Relaxed structures: Fe6Co4PdNi

The amount of Mn in Fe6Co4PdNi was varied, by putting it in place of one Co atom (next to 5 Co and 8 Fe) in cells of 24 and 12 atoms. In each cell the atoms and the lattice relaxed.

Mn substituting for Co (next to 5 Co and 8 Fe) in Fe6Co4PdNi (P4mm), 12.5% Mn, spin-polarized, relaxed in PBEsol:
24
Lattice="-2.7464 2.7464 0 -2.7464 -2.7464 0 2.7464 0 18.0835" pbc="T T T"
Pd -1.373 -1.373 1.479
Pd -1.373 1.373 1.458
Fe -2.746 0 3.274
Fe 0 0 3.274
Co -1.373 -1.373 4.756
Co -1.373 1.373 4.758
Fe -2.746 0 6.168
Fe 0 0 6.168
Ni -1.373 1.373 7.649
Ni -1.373 -1.373 7.655
Fe -2.746 0 9.156
Fe 0 0 9.156
Co -1.373 -1.373 10.599
Co -1.373 1.373 10.6
Fe -2.746 0 12.024
Fe 0 0 12.024
Co -1.373 -1.373 13.461
Co -1.373 1.373 13.455
Fe -2.746 0 14.901
Fe 0 0 14.901
Mn -1.373 -1.373 16.325
Co -1.373 1.373 16.309
Fe -2.746 0 17.769
Fe 0 0 17.769

Mn substituting for Co (next to 5 Co and 8 Fe) in Fe6Co4PdNi (P4mm), 25% Mn, spin-polarized, relaxed in PBEsol:
12
Lattice="2.7098 0 0 0 2.7098 0 0 0 18.4682" pbc="T T T"
Pd 1.355 1.355 1.469
Fe 0 0 3.304
Co 1.355 1.355 4.807
Fe 0 0 6.26
Ni 1.355 1.355 7.806
Fe 0 0 9.373
Co 1.355 1.355 10.874
Fe 0 0 12.311
Co 1.355 1.355 13.776
Fe 0 0 15.243
Mn 1.355 1.355 16.691
Fe 0 0 18.129

Mn substituting for Co (next to 5 Co and 8 Fe) in Fe6Co4PdNi (P4mm), 25% Mn, spin-polarized, relaxed in HSEsol (doubtful):
12
Lattice="2.7944 0 0 0 2.7944 0 0 0 18.6629" pbc="T T T"
Pd 1.397 1.397 1.806
Fe 0 0 3.526
Co 1.397 1.397 4.957
Fe 0 0 6.408
Ni 1.397 1.397 7.919
Fe 0 0 9.397
Co 1.397 1.397 10.808
Fe 0 0 12.262
Co 1.397 1.397 13.671
Fe 0 0 15.094
Mn 1.397 1.397 16.823
Fe 0 0 18.638

Mn substituting for Co (next to 5 Co and 8 Fe) in Fe6Co4PdNi (P4mm), 25% Mn, spin-polarized, relaxed in HSE06 (doubtful):
12
Lattice="2.8298 0 0 0 2.8298 0 0 0 18.9396" pbc="T T T"
Pd 1.415 1.415 1.862
Fe 0 0 3.584
Co 1.415 1.415 5.032
Fe 0 0 6.512
Ni 1.415 1.415 8.029
Fe 0 0 9.536
Co 1.415 1.415 10.961
Fe 0 0 12.432
Co 1.415 1.415 13.859
Fe 0 0 15.301
Mn 1.415 1.415 17.065
Fe 0 0 18.935
